Relaxed structures: RuFe2Pd

Hydrostatic pressure was applied to RuFe2Pd. The atoms and the lattice relaxed at each pressure.

RuFe2Pd (P4/mmm), spin-polarized, relaxed in PBEsol (doubtful):
{"group": "P4/mmm", "cell": {"a": 3.012, "c": 5.718}, "sites": [["Fe", "2g", 0, 0, 0.2417], ["Pd", "1d", 0.5, 0.5, 0.5], ["Ru", "1c", 0.5, 0.5, 0]]}

RuFe2Pd (P4/mmm), at 2 GPa, spin-polarized, relaxed in PBEsol (doubtful):
{"group": "P4/mmm", "cell": {"a": 3.004, "c": 5.688}, "sites": [["Fe", "2g", 0, 0, 0.2419], ["Pd", "1d", 0.5, 0.5, 0.5], ["Ru", "1c", 0.5, 0.5, 0]]}

RuFe2Pd (P4/mmm), at 4 GPa, spin-polarized, relaxed in PBEsol (doubtful):
{"group": "P4/mmm", "cell": {"a": 2.996, "c": 5.663}, "sites": [["Fe", "2g", 0, 0, 0.2419], ["Pd", "1d", 0.5, 0.5, 0.5], ["Ru", "1c", 0.5, 0.5, 0]]}

RuFe2Pd (P4/mmm), at 6 GPa, spin-polarized, relaxed in PBEsol (doubtful):
{"group": "P4/mmm", "cell": {"a": 2.989, "c": 5.636}, "sites": [["Fe", "2g", 0, 0, 0.242], ["Pd", "1d", 0.5, 0.5, 0.5], ["Ru", "1c", 0.5, 0.5, 0]]}

RuFe2Pd (P4/mmm), at 8 GPa, spin-polarized, relaxed in PBEsol (doubtful):
{"group": "P4/mmm", "cell": {"a": 2.983, "c": 5.608}, "sites": [["Fe", "2g", 0, 0, 0.242], ["Pd", "1d", 0.5, 0.5, 0.5], ["Ru", "1c", 0.5, 0.5, 0]]}
